Relaxed structures: BaAgGaGe2

In BaAgGaGe2, every Ag atom was replaced by Cu, Cd or Au. Each began in the structure of BaAgGaGe2, and the atoms and the lattice relaxed within its symmetry.

BaAgGaGe2 (I-4m2), relaxed in PBEsol (our DFT code):
{"group": "I-4m2", "cell": {"a": 4.588, "c": 10.515}, "sites": [["Ag", "2c", 0, 0.5, 0.25], ["Ba", "2a", 0, 0, 0], ["Ga", "2d", 0, 0.5, 0.75], ["Ge", "4e", 0, 0, 0.3795]]}

BaAgGaGe2 (I-4m2), relaxed in optPBE-vdW (VASP):
{"group": "I-4m2", "cell": {"a": 4.709, "c": 10.786}, "sites": [["Ag", "2c", 0, 0.5, 0.25], ["Ba", "2a", 0, 0, 0], ["Ga", "2d", 0, 0.5, 0.75], ["Ge", "4e", 0, 0, 0.3807]]}

BaAgGaGe2 (I-4m2), relaxed in r2SCAN+SOC (our DFT code):
{"group": "I-4m2", "cell": {"a": 4.646, "c": 10.607}, "sites": [["Ag", "2c", 0, 0.5, 0.25], ["Ba", "2a", 0, 0, 0], ["Ga", "2d", 0, 0.5, 0.75], ["Ge", "4e", 0, 0, 0.3803]]}

BaCuGaGe2 (I-4m2), unstable to distortion according to a learned potential, relaxed in PBEsol (our DFT code):
{"group": "I-4m2", "cell": {"a": 4.459, "c": 10.297}, "sites": [["Ba", "2a", 0, 0, 0], ["Cu", "2c", 0, 0.5, 0.25], ["Ga", "2d", 0, 0.5, 0.75], ["Ge", "4e", 0, 0, 0.3744]]}

BaCuGaGe2 (I-4m2), unstable to distortion according to a learned potential, relaxed in optPBE-vdW (VASP):
{"group": "I-4m2", "cell": {"a": 4.577, "c": 10.562}, "sites": [["Ba", "2a", 0, 0, 0], ["Cu", "2c", 0, 0.5, 0.25], ["Ga", "2d", 0, 0.5, 0.75], ["Ge", "4e", 0, 0, 0.375]]}

BaCuGaGe2 (I-4m2), unstable to distortion according to a learned potential, relaxed in r2SCAN+SOC (our DFT code):
{"group": "I-4m2", "cell": {"a": 4.504, "c": 10.406}, "sites": [["Ba", "2a", 0, 0, 0], ["Cu", "2c", 0, 0.5, 0.25], ["Ga", "2d", 0, 0.5, 0.75], ["Ge", "4e", 0, 0, 0.3746]]}

BaCdGaGe2 (I-4m2), relaxed in PBEsol (our DFT code) (doubtful: two programs disagree under PBEsol):
{"group": "I-4m2", "cell": {"a": 4.709, "c": 10.649}, "sites": [["Ba", "2a", 0, 0, 0], ["Cd", "2c", 0, 0.5, 0.25], ["Ga", "2d", 0, 0.5, 0.75], ["Ge", "4e", 0, 0, 0.3792]]}

BaCdGaGe2 (I-4m2), relaxed in optPBE-vdW (VASP):
{"group": "I-4m2", "cell": {"a": 4.85, "c": 10.866}, "sites": [["Ba", "2a", 0, 0, 0], ["Cd", "2c", 0, 0.5, 0.25], ["Ga", "2d", 0, 0.5, 0.75], ["Ge", "4e", 0, 0, 0.3795]]}

BaCdGaGe2 (I-4m2), relaxed in r2SCAN+SOC (our DFT code):
{"group": "I-4m2", "cell": {"a": 4.839, "c": 10.389}, "sites": [["Ba", "2a", 0, 0, 0], ["Cd", "2c", 0, 0.5, 0.25], ["Ga", "2d", 0, 0.5, 0.75], ["Ge", "4e", 0, 0, 0.377]]}

BaAuGaGe2 (I-4m2), unstable to distortion according to a learned potential, relaxed in PBEsol (our DFT code):
{"group": "I-4m2", "cell": {"a": 4.606, "c": 10.416}, "sites": [["Au", "2c", 0, 0.5, 0.25], ["Ba", "2a", 0, 0, 0], ["Ga", "2d", 0, 0.5, 0.75], ["Ge", "4e", 0, 0, 0.3765]]}

BaAuGaGe2 (I-4m2), unstable to distortion according to a learned potential, relaxed in optPBE-vdW (VASP):
{"group": "I-4m2", "cell": {"a": 4.737, "c": 10.619}, "sites": [["Au", "2c", 0, 0.5, 0.25], ["Ba", "2a", 0, 0, 0], ["Ga", "2d", 0, 0.5, 0.75], ["Ge", "4e", 0, 0, 0.3772]]}

BaAuGaGe2 (I-4m2), unstable to distortion according to a learned potential, relaxed in r2SCAN+SOC (our DFT code):
{"group": "I-4m2", "cell": {"a": 4.654, "c": 10.471}, "sites": [["Au", "2c", 0, 0.5, 0.25], ["Ba", "2a", 0, 0, 0], ["Ga", "2d", 0, 0.5, 0.75], ["Ge", "4e", 0, 0, 0.3761]]}

BaCuGaGe2 (I-4m2), held on the lattice of BaAgGaGe2, relaxed in r2SCAN (our DFT code):
{"group": "I-4m2", "cell": {"a": 4.647, "c": 10.608}, "sites": [["Ba", "2a", 0, 0, 0], ["Cu", "2c", 0, 0.5, 0.25], ["Ga", "2d", 0, 0.5, 0.75], ["Ge", "4e", 0, 0, 0.3736]]}

BaCuGaGe2 (I-4m2), held on the lattice of BaAgGaGe2, relaxed in PBEsol (our DFT code):
{"group": "I-4m2", "cell": {"a": 4.588, "c": 10.516}, "sites": [["Ba", "2a", 0, 0, 0], ["Cu", "2c", 0, 0.5, 0.25], ["Ga", "2d", 0, 0.5, 0.75], ["Ge", "4e", 0, 0, 0.3734]]}

BaCuGaGe2 (I-4m2), held on the lattice of BaAgGaGe2, relaxed in optPBE-vdW (VASP):
{"group": "I-4m2", "cell": {"a": 4.71, "c": 10.786}, "sites": [["Ba", "2a", 0, 0, 0], ["Cu", "2c", 0, 0.5, 0.25], ["Ga", "2d", 0, 0.5, 0.75], ["Ge", "4e", 0, 0, 0.3745]]}

BaCuGaGe2 (I-4m2), held on the lattice of BaAgGaGe2, relaxed in r2SCAN+SOC (our DFT code):
{"group": "I-4m2", "cell": {"a": 4.646, "c": 10.606}, "sites": [["Ba", "2a", 0, 0, 0], ["Cu", "2c", 0, 0.5, 0.25], ["Ga", "2d", 0, 0.5, 0.75], ["Ge", "4e", 0, 0, 0.3737]]}
